Ta2NiPd3Au2 (C222)

This crystal was derived from TaPd2Cu (I4/mmm) by replacing Cu by Au, then replacing 25% of the Pd by Ni in an ordered pattern.

Method
The geometry is from r2SCAN (our DFT code, 500 eV cutoff) under symmetry constraints. Values from PBEsol (our DFT code), the machine-learned potential SevenNet-0 and BEEF-vdW (VASP) follow a separate relaxation.

Computing times, on virtual CPUs of a shared AMD EPYC server
Method | k-points | One run
r2SCAN (our DFT code) | 8×8×6 | 2.1 min on 1 CPU
PBEsol (our DFT code) | 8×8×6 | 70 s on 1 CPU
BEEF-vdW (VASP) | 8×8×6 | not given
r2SCAN (our DFT code, second run) | 8×8×6 | 74 s on 1 CPU
SevenNet-0 | n/a | under 1 s on 1 CPU
One run is the wall time to compute the 8-atom cell from scratch, at fixed geometry with those k-points, plus any analysis of its bands, orbitals and charges, which differs between methods.

The properties listed below are for a state with no moment on Ni. BEEF-vdW is a GGA with nonlocal correlation for dispersion forces, fitted with surface chemistry in mind. The density of states is a broadened average over interpolated bands, and can be 20% or more from the value at the Fermi level itself.

Properties
Property | r2SCAN | PBEsol | SevenNet-0 | BEEF-vdW
Formation energy (eV/atom) | −0.270 | −0.318 | −0.317 | −0.210
Volume per atom (Å³) | 15.33 | 15.08 | 15.79 | 15.95
Bulk modulus (GPa) | 222 | 231 | 210 | n/a
Density of states within 0.4 eV of E_F (states/eV per atom) | 0.60 | 0.61 | n/a | 0.67
Shear modulus (GPa) | 69 | 78 | 47 | n/a
Debye temperature from elasticity (K) | 286 | 303 | 238 | n/a

It has no band gap in r2SCAN. The force field EAM disagrees on the shear modulus, giving 18 GPa.

Stability
At 0 K, PBEsol finds no imaginary vibration at the zone centre. Its r2SCAN energy of mixing from TaPd2Au and TaNi2Au in the I4/mmm structure is +25 meV/atom.

Structure
The crystal is orthorhombic (C222). Its primitive cell in fractional coordinates:
a, b, c = 4.835, 4.835, 5.575 Å; α, β, γ = 90°, 90°, 109.74°
Au 0.5 0.5 0.992
Au 0 0 0.508
Ni 0 0.5 0.75
Pd 0.5 0 0.25
Pd 0 0.5 0.25
Pd 0.5 0 0.75
Ta 0 0 0.9984
Ta 0.5 0.5 0.5016